Relaxed structures: AgZn2AlO4

In AgZn2AlO4, a fraction x of the Al atoms was replaced by Ga. Every composition used one cell of 16 atoms with 2 of these sites, and the atoms and the lattice relaxed.

AgZn2AlO4 (Fmm2), relaxed in HSE06 (VASP):
{"group": "Fmm2", "cell": {"a": 6.817, "b": 6.818, "c": 8.457}, "sites": [["Ag", "4a", 0, 0, 0.0002], ["Al", "4a", 0, 0, 0.4999], ["O", "8c", 0, 0.2023, 0.6308], ["O", "8d", 0.2024, 0, 0.3692], ["Zn", "8b", 0.25, 0.25, 0.25]]}

AgZn2AlO4 (started in Fmm2), relaxed in PBEsol (Quantum ESPRESSO) (doubtful: it relaxed to a cell whose proportions differ from the given one's by over 8%):
{"group": "I-42m", "cell": {"a": 4.779, "c": 8.464}, "sites": [["Ag", "2a", 0, 0, 0], ["Al", "2b", 0, 0, 0.5], ["O", "8i", 0.2045, 0.2045, 0.3684], ["Zn", "4d", 0, 0.5, 0.25]]}

AgZn2AlO4 (Fmm2), relaxed in r2SCAN (VASP):
{"group": "Fmm2", "cell": {"a": 6.819, "b": 6.821, "c": 8.362}, "sites": [["Ag", "4a", 0, 0, 0.0007], ["Al", "4a", 0, 0, 0.4998], ["O", "8c", 0, 0.2022, 0.6318], ["O", "8d", 0.2025, 0, 0.3682], ["Zn", "8b", 0.25, 0.25, 0.2497]]}

Ag2Zn4AlGaO8 (Amm2), relaxed in PBEsol (Quantum ESPRESSO) (doubtful: it relaxed to a cell whose proportions differ from the given one's by over 8%):
{"group": "Amm2", "cell": {"a": 6.779, "b": 6.78, "c": 8.565}, "sites": [["Ag", "2a", 0, 0, 0.0055], ["Ag", "2b", 0.5, 0, 0.4933], ["Al", "2b", 0.5, 0, 0.0001], ["Ga", "2a", 0, 0, 0.5004], ["O", "4c", 0.2132, 0, 0.6357], ["O", "4c", 0.2968, 0, 0.1315], ["O", "4d", 0, 0.2117, 0.3633], ["O", "4e", 0.5, 0.204, 0.8698], ["Zn", "8f", 0.2525, 0.2489, 0.2501]]}

Ag2Zn4AlGaO8 (Amm2), relaxed in r2SCAN (VASP):
{"group": "Amm2", "cell": {"a": 6.841, "b": 6.84, "c": 8.478}, "sites": [["Ag", "2a", 0, 0, 0.006], ["Ag", "2b", 0.5, 0, 0.4946], ["Al", "2b", 0.5, 0, 0.9997], ["Ga", "2a", 0, 0, 0.5002], ["O", "4c", 0.2112, 0, 0.6366], ["O", "4c", 0.2992, 0, 0.1315], ["O", "4d", 0, 0.21, 0.3622], ["O", "4e", 0.5, 0.2023, 0.8698], ["Zn", "8f", 0.2526, 0.2487, 0.2498]]}

AgZn2GaO4 (Fmm2), relaxed in HSE06 (VASP):
{"group": "Fmm2", "cell": {"a": 6.853, "b": 6.854, "c": 8.701}, "sites": [["Ag", "4a", 0, 0, 0.0001], ["Ga", "4a", 0, 0, 0.5], ["O", "8c", 0, 0.2089, 0.6348], ["O", "8d", 0.2089, 0, 0.3651], ["Zn", "8b", 0.25, 0.25, 0.25]]}

AgZn2GaO4 (started in Fmm2), relaxed in PBEsol (Quantum ESPRESSO) (doubtful: it relaxed to a cell whose proportions differ from the given one's by over 8%):
{"group": "I-42m", "cell": {"a": 4.808, "c": 8.673}, "sites": [["Ag", "2a", 0, 0, 0], ["Ga", "2b", 0, 0, 0.5], ["O", "8i", 0.2113, 0.2113, 0.3644], ["Zn", "4d", 0, 0.5, 0.25]]}
